Relaxed structures: Al2BP2As

One point defect at a time was put into Al2BP2As: B vacancy; As vacancy. The perfect cell has 54 atoms. Its lattice was held, and the atoms relaxed.

Al2BP2As (P3m1), relaxed in r2SCAN+D3(BJ)-ATM:
{"group": "P3m1", "cell": {"a": 3.7, "c": 9.204}, "sites": [["Al", "1a", 0, 0, 0.6554], ["Al", "1b", "1/3", "2/3", 0.006], ["As", "1b", "1/3", "2/3", 0.2727], ["B", "1c", "2/3", "1/3", 0.3457], ["P", "1a", 0, 0, 0.9107], ["P", "1c", "2/3", "1/3", 0.5595]]}

A neutral B vacancy in Al2BP2As (P3m1), 54-atom cell, spin-polarized, relaxed in r2SCAN (doubtful: the result may have an error that comes from the set-up or the analysis):
{"group": "R3m", "cell": {"a": 11.138, "c": 27.686}, "sites": [["Al", "9b", 0.1052, 0.2105, 0.6606], ["Al", "9b", 0.1104, 0.2207, 0.9961], ["Al", "9b", 0.111, 0.2219, 0.3309], ["Al", "9b", 0.2206, 0.4411, 0.1136], ["Al", "9b", 0.2208, 0.1104, 0.7797], ["Al", "9b", 0.2216, 0.4433, 0.7792], ["As", "9b", 0.207, 0.4141, 0.2017], ["As", "9b", 0.2204, 0.1102, 0.2023], ["As", "9b", 0.2217, 0.4434, 0.5356], ["B", "3a", 0, 0, 0.2273], ["B", "3a", 0, 0, 0.8927], ["B", "18c", 0.0044, 0.3372, 0.8944], ["P", "3a", 0, 0, 0.2985], ["P", "3a", 0, 0, 0.6198], ["P", "3a", 0, 0, 0.9635], ["P", "9b", 0.1102, 0.2203, 0.0808], ["P", "9b", 0.1107, 0.2214, 0.7469], ["P", "9b", 0.1108, 0.2216, 0.4163], ["P", "18c", 0.0004, 0.3336, 0.2985]]}

A neutral B vacancy in Al2BP2As (P3m1), 54-atom cell, spin-polarized, relaxed in PBEsol (doubtful: the result may have an error that comes from the set-up or the analysis):
{"group": "R3m", "cell": {"a": 11.087, "c": 27.693}, "sites": [["Al", "9b", 0.1033, 0.2066, 0.6596], ["Al", "9b", 0.1102, 0.2204, 0.9967], ["Al", "9b", 0.1109, 0.2218, 0.3311], ["Al", "9b", 0.2203, 0.1102, 0.78], ["Al", "9b", 0.2208, 0.4416, 0.1147], ["Al", "9b", 0.221, 0.442, 0.7796], ["As", "9b", 0.2088, 0.4176, 0.203], ["As", "9b", 0.2211, 0.1106, 0.2028], ["As", "9b", 0.2219, 0.4437, 0.536], ["B", "3a", 0, 0, 0.2269], ["B", "3a", 0, 0, 0.8926], ["B", "18c", 0.0047, 0.3368, 0.8944], ["P", "3a", 0, 0, 0.2979], ["P", "3a", 0, 0, 0.6133], ["P", "3a", 0, 0, 0.9631], ["P", "9b", 0.1102, 0.2205, 0.7459], ["P", "9b", 0.1103, 0.2205, 0.0812], ["P", "9b", 0.1108, 0.2215, 0.4164], ["P", "18c", 0.0001, 0.3328, 0.6316]]}

A neutral B vacancy in Al2BP2As (P3m1), 54-atom cell, spin-polarized, relaxed in r2SCAN+D3(BJ)-ATM (doubtful: the result may have an error that comes from the set-up or the analysis):
{"group": "R3m", "cell": {"a": 11.1, "c": 27.611}, "sites": [["Al", "9b", 0.1049, 0.2099, 0.6604], ["Al", "9b", 0.1103, 0.2207, 0.9963], ["Al", "9b", 0.1109, 0.2219, 0.331], ["Al", "9b", 0.2207, 0.4414, 0.1138], ["Al", "9b", 0.2208, 0.1104, 0.7798], ["Al", "9b", 0.2215, 0.443, 0.7793], ["As", "9b", 0.2078, 0.4156, 0.202], ["As", "9b", 0.2206, 0.1103, 0.2023], ["As", "9b", 0.2217, 0.4434, 0.5356], ["B", "3a", 0, 0, 0.2271], ["B", "3a", 0, 0, 0.8927], ["B", "18c", 0.0043, 0.3371, 0.8943], ["P", "3a", 0, 0, 0.2984], ["P", "3a", 0, 0, 0.6186], ["P", "3a", 0, 0, 0.9635], ["P", "9b", 0.1102, 0.2205, 0.0809], ["P", "9b", 0.1106, 0.2212, 0.7467], ["P", "9b", 0.1108, 0.2216, 0.4163], ["P", "18c", 0.0004, 0.3336, 0.2985]]}

A neutral As vacancy in Al2BP2As (P3m1), 54-atom cell, spin-polarized, relaxed in r2SCAN:
{"group": "R3m", "cell": {"a": 11.138, "c": 27.686}, "sites": [["Al", "3a", 0, 0, 0.0012], ["Al", "3a", 0, 0, 0.3346], ["Al", "3a", 0, 0, 0.683], ["Al", "9b", 0.221, 0.1105, 0.5542], ["Al", "9b", 0.2218, 0.4437, 0.8848], ["Al", "9b", 0.222, 0.4439, 0.5494], ["Al", "18c", 0.0002, 0.3342, 0.3343], ["As", "3a", 0, 0, 0.091], ["As", "3a", 0, 0, 0.4239], ["As", "18c", 0.0026, 0.3298, 0.0902], ["B", "9b", 0.0683, 0.5341, 0.449], ["B", "9b", 0.1106, 0.5553, 0.7821], ["B", "9b", 0.111, 0.222, 0.4491], ["P", "9b", 0.1095, 0.5547, 0.8534], ["P", "9b", 0.1101, 0.2202, 0.5202], ["P", "9b", 0.1107, 0.2215, 0.8499], ["P", "9b", 0.2141, 0.107, 0.6401], ["P", "9b", 0.2212, 0.1106, 0.9683], ["P", "9b", 0.2222, 0.4443, 0.9699]]}

A neutral As vacancy in Al2BP2As (P3m1), 54-atom cell, spin-polarized, relaxed in PBEsol:
{"group": "R3m", "cell": {"a": 11.087, "c": 27.693}, "sites": [["Al", "3a", 0, 0, 0.0016], ["Al", "3a", 0, 0, 0.3344], ["Al", "3a", 0, 0, 0.6906], ["Al", "9b", 0.2199, 0.11, 0.5554], ["Al", "9b", 0.2216, 0.4432, 0.8842], ["Al", "9b", 0.2216, 0.4433, 0.5494], ["Al", "18c", 0.0013, 0.3345, 0.3341], ["As", "3a", 0, 0, 0.0916], ["As", "3a", 0, 0, 0.424], ["As", "18c", 0.0026, 0.3393, 0.7568], ["B", "9b", 0.07, 0.535, 0.4479], ["B", "9b", 0.1105, 0.5553, 0.7821], ["B", "9b", 0.1109, 0.2217, 0.4489], ["P", "9b", 0.1081, 0.554, 0.8531], ["P", "9b", 0.1097, 0.2193, 0.5198], ["P", "9b", 0.11, 0.2201, 0.8486], ["P", "9b", 0.2081, 0.104, 0.6414], ["P", "9b", 0.2211, 0.1106, 0.9681], ["P", "9b", 0.2221, 0.4441, 0.9691]]}

A neutral As vacancy in Al2BP2As (P3m1), 54-atom cell, spin-polarized, relaxed in r2SCAN+D3(BJ)-ATM:
{"group": "R3m", "cell": {"a": 11.1, "c": 27.611}, "sites": [["Al", "3a", 0, 0, 0.0013], ["Al", "3a", 0, 0, 0.3344], ["Al", "3a", 0, 0, 0.6857], ["Al", "9b", 0.2205, 0.1103, 0.5546], ["Al", "9b", 0.2217, 0.4434, 0.8846], ["Al", "9b", 0.2219, 0.4439, 0.5494], ["Al", "18c", 0.0004, 0.3342, 0.3342], ["As", "3a", 0, 0, 0.0911], ["As", "3a", 0, 0, 0.4237], ["As", "18c", 0.0027, 0.3301, 0.0901], ["B", "9b", 0.07, 0.535, 0.4485], ["B", "9b", 0.1104, 0.5552, 0.7821], ["B", "9b", 0.111, 0.2219, 0.449], ["P", "9b", 0.109, 0.5545, 0.8535], ["P", "9b", 0.11, 0.22, 0.5202], ["P", "9b", 0.1105, 0.221, 0.8496], ["P", "9b", 0.2123, 0.1061, 0.6406], ["P", "9b", 0.2212, 0.1106, 0.9683], ["P", "9b", 0.2221, 0.4442, 0.9696]]}
